Relaxed structures: Hf2GeSiO8

In Hf2GeSiO8, one Ge atom in 4 was replaced by Ga or Ta. All runs used one cell of 48 atoms, in which the atoms and the lattice relaxed.

Ta substituting for Ge in Hf2GeSiO8 (I-4m2), 1 in 4, spin-polarized, relaxed in PBEsol:
{"group": "I-42m", "cell": {"a": 9.395, "c": 12.345}, "sites": [["Ge", "2a", 0, 0, 0], ["Ge", "4d", 0, 0.5, 0.25], ["Hf", "4c", 0, 0.5, 0], ["Hf", "4e", 0, 0, 0.2446], ["Hf", "8i", 0.2489, 0.2489, 0.13], ["O", "8i", 0.0947, 0.0947, 0.0974], ["O", "8i", 0.0967, 0.0967, 0.6107], ["O", "8i", 0.1581, 0.1581, 0.2847], ["O", "8i", 0.1595, 0.1595, 0.7914], ["O", "16j", 0.0923, 0.4039, 0.1517], ["O", "16j", 0.1546, 0.3381, 0.467], ["Si", "8i", 0.2475, 0.2475, 0.378], ["Ta", "2b", 0, 0, 0.5]]}
